Relaxed structures: TiSnS2Se2

In a sheet of TiSnS2Se2, a fraction x of the S atoms was replaced by Te. Every composition used one cell of 12 atoms with 4 of these sites, and the atoms and the in-plane lattice relaxed.

A sheet of TiSnS2Se2, relaxed in PBE (VASP):
12
Lattice="3.5787 6.4966 0 -7.1573 0 0 0 0 16.0822" pbc="T T F"
Se -3.579 4.223 6.464
Se 0 4.223 6.464
S -5.368 1.266 6.577
S -1.789 1.266 6.577
Sn -3.579 6.478 7.923
Sn 0 6.478 7.923
Ti -5.368 3.166 8.137
Ti -1.789 3.166 8.137
S -3.579 2.268 9.45
S 0 2.268 9.45
Se -1.789 5.337 9.595
Se 1.789 5.337 9.595

A sheet of Ti2Sn2TeS3Se4, relaxed in PBE (VASP):
12
Lattice="3.6286 6.608 0 -7.2573 0 0 0 0 16.2053" pbc="T T F"
Te -5.443 1.43 6.254
Se -3.64 4.237 6.6
Se 0.011 4.237 6.6
S -1.814 1.323 6.689
Sn -3.633 6.555 7.986
Sn 0.005 6.555 7.986
Ti -1.814 3.21 8.265
Ti 1.814 3.318 8.372
S -3.653 2.253 9.512
S 0.024 2.253 9.512
Se -1.814 5.389 9.658
Se 1.814 5.495 9.698

A sheet of TiSnTeSSe2, relaxed in PBE (VASP):
12
Lattice="3.7637 6.684 0 -7.4743 -0.0304 0 0 0 16.2544" pbc="T T F"
Te -5.631 1.237 6.322
Se 0.031 4.076 6.538
Se -3.701 4.508 6.678
S -1.817 1.184 6.781
Sn 0.046 6.443 7.922
Ti -2.017 3.237 8.038
Ti -5.403 3.396 8.135
Sn 0.021 0.19 8.367
S -3.802 2.201 9.317
Se -1.815 5.353 9.641
Se 1.856 5.509 9.692
Te -0.031 2.589 9.993

A sheet of Ti2Sn2Te3SSe4, relaxed in PBE (VASP) (doubtful: the cells may differ in a second way, such as a distortion that only some of them made, so their differences needn't come from the stated change):
12
Lattice="3.6618 7.213 0 -7.3235 0 0 0 0 16.3134" pbc="T T F"
Te -5.847 1.371 6.498
Te -1.476 1.371 6.498
Se 0 4.539 6.549
Se -3.662 4.791 6.614
Sn 0 6.82 7.953
Ti -5.331 3.729 8.084
Ti -1.992 3.729 8.084
Sn 0 0.192 8.833
S -3.662 2.487 9.166
Se -1.746 5.738 9.74
Se 1.746 5.738 9.74
Te 0 2.774 10.019

A sheet of TiSnTe2Se2, relaxed in PBE (VASP) (doubtful: the cell's symmetry or starting geometry may have kept it from a lower structure):
12
Lattice="3.742 6.9506 0 -7.484 0 0 0 0 16.3625" pbc="T T F"
Te -5.613 1.284 6.471
Te -1.871 1.284 6.471
Se -3.742 4.578 6.592
Se 0 4.578 6.592
Ti -1.871 3.633 7.983
Ti 1.871 3.633 7.983
Sn -3.742 6.915 8.354
Sn 0 6.915 8.354
Se -1.871 5.458 9.772
Se 1.871 5.458 9.772
Te -3.742 2.46 9.862
Te 0 2.46 9.862
